Relaxed structures: Be3HgZn2Te6

One point defect at a time was put into Be3HgZn2Te6: Be vacancy (site 2 of 3); Te vacancy (next to 3 Be and 1 Hg); Te vacancy (next to 3 Be and 1 Zn). The perfect cell has 36 atoms. Its lattice was held, and the atoms relaxed.

A neutral Be vacancy (site 2 of 3) in Be3HgZn2Te6 (P3m1), 36-atom cell, spin-polarized, relaxed in r2SCAN (VASP):
{"group": "P31m", "cell": {"a": 7.26, "c": 20.993}, "sites": [["Be", "1a", 0, 0, 0.4942], ["Be", "2b", "1/3", "2/3", 0.4973], ["Be", "2b", "1/3", "2/3", 0.8412], ["Be", "3c", 0, 0.6608, 0.9944], ["Hg", "3c", 0, 0.7048, 0.6658], ["Te", "1a", 0, 0, 0.0299], ["Te", "1a", 0, 0, 0.3779], ["Te", "1a", 0, 0, 0.7524], ["Te", "2b", "1/3", "2/3", 0.0338], ["Te", "2b", "1/3", "2/3", 0.3797], ["Te", "2b", "1/3", "2/3", 0.724], ["Te", "3c", 0, 0.6437, 0.8785], ["Te", "3c", 0, 0.668, 0.206], ["Te", "3c", 0, 0.6698, 0.5328], ["Zn", "1a", 0, 0, 0.1558], ["Zn", "2b", "1/3", "2/3", 0.159], ["Zn", "3c", 0, 0.666, 0.3311]]}

A neutral Be vacancy (site 2 of 3) in Be3HgZn2Te6 (P3m1), 36-atom cell, spin-polarized, relaxed in PBEsol (VASP):
{"group": "P31m", "cell": {"a": 7.201, "c": 20.814}, "sites": [["Be", "1a", 0, 0, 0.5053], ["Be", "2b", "1/3", "2/3", 0.1607], ["Be", "2b", "1/3", "2/3", 0.5008], ["Be", "3c", 0, 0.3379, 0.0066], ["Hg", "3c", 0, 0.2831, 0.3324], ["Te", "1a", 0, 0, 0.2384], ["Te", "1a", 0, 0, 0.622], ["Te", "1a", 0, 0, 0.9712], ["Te", "2b", "1/3", "2/3", 0.2778], ["Te", "2b", "1/3", "2/3", 0.6191], ["Te", "2b", "1/3", "2/3", 0.968], ["Te", "3c", 0, 0.3286, 0.4662], ["Te", "3c", 0, 0.3324, 0.7944], ["Te", "3c", 0, 0.3549, 0.1235], ["Zn", "1a", 0, 0, 0.8447], ["Zn", "2b", "1/3", "2/3", 0.8421], ["Zn", "3c", 0, 0.3347, 0.6687]]}

A neutral Te vacancy (next to 3 Be and 1 Zn) in Be3HgZn2Te6 (P3m1), 36-atom cell, relaxed in r2SCAN (VASP):
35
Lattice="-6.2874 3.6301 0 -6.2874 -3.6301 0 0 0 20.9935" pbc="T T T"
Be -5.667 -0.955 0.152
Be -8.297 1.751 0.152
Te -4.025 2.321 2.286
Te -6.127 -1.28 2.464
Te -8.245 2.312 2.464
Be -10.337 1.078 3.233
Be -6.105 1.148 3.233
Be -2.013 1.159 3.188
Te -2.036 1.172 5.623
Te -10.403 1.133 5.663
Te -6.185 1.178 5.663
Hg -6.221 -1.254 7.038
Hg -8.315 2.38 7.038
Hg -4.115 2.373 7.108
Te -6.317 -1.193 9.818
Te -2.128 -1.198 9.818
Te -4.228 2.438 9.865
Be -4.235 -2.38 10.631
Be -6.347 1.223 10.631
Be -2.127 1.225 10.591
Te -2.162 1.245 13.023
Te -4.277 -2.345 13.098
Te -6.398 1.242 13.098
Zn -4.261 2.457 14.012
Zn -6.41 -1.178 14.167
Zn -2.188 -1.124 14.167
Te -4.295 2.476 16.635
Te -6.676 -1.221 16.792
Te -2.283 -0.873 16.792
Zn -4.371 -2.28 17.317
Zn -6.501 1.291 17.317
Zn -2.755 1.588 18.784
Te -6.222 1.15 20.1
Te -10.397 1.178 20.1
Be -4.052 2.336 20.713

A neutral Te vacancy (next to 3 Be and 1 Zn) in Be3HgZn2Te6 (P3m1), 36-atom cell, relaxed in PBEsol (VASP):
35
Lattice="-6.2367 3.6007 0 -6.2367 -3.6007 0 0 0 20.8144" pbc="T T T"
Be -5.64 -0.969 0.134
Be -8.22 1.764 0.134
Te -3.983 2.297 2.254
Te -6.077 -1.275 2.447
Te -8.174 2.295 2.447
Be -10.25 1.062 3.186
Be -6.047 1.139 3.186
Be -1.985 1.143 3.158
Te -10.322 1.123 5.607
Te -6.137 1.171 5.607
Te -2.031 1.17 5.58
Hg -6.173 -1.243 6.971
Hg -8.25 2.362 6.971
Hg -4.097 2.362 7.054
Te -6.262 -1.182 9.736
Te -2.11 -1.192 9.736
Te -4.195 2.419 9.793
Be -4.199 -2.36 10.541
Be -6.295 1.211 10.541
Be -2.106 1.213 10.481
Te -2.151 1.239 12.901
Te -4.248 -2.317 12.998
Te -6.357 1.232 12.998
Zn -4.23 2.439 13.898
Zn -6.376 -1.174 14.059
Zn -2.174 -1.097 14.059
Te -4.252 2.452 16.503
Te -6.662 -1.217 16.677
Te -2.279 -0.828 16.677
Zn -4.351 -2.257 17.191
Zn -6.46 1.292 17.191
Zn -2.678 1.543 18.603
Te -10.306 1.144 19.919
Te -6.147 1.147 19.919
Be -3.99 2.301 20.525
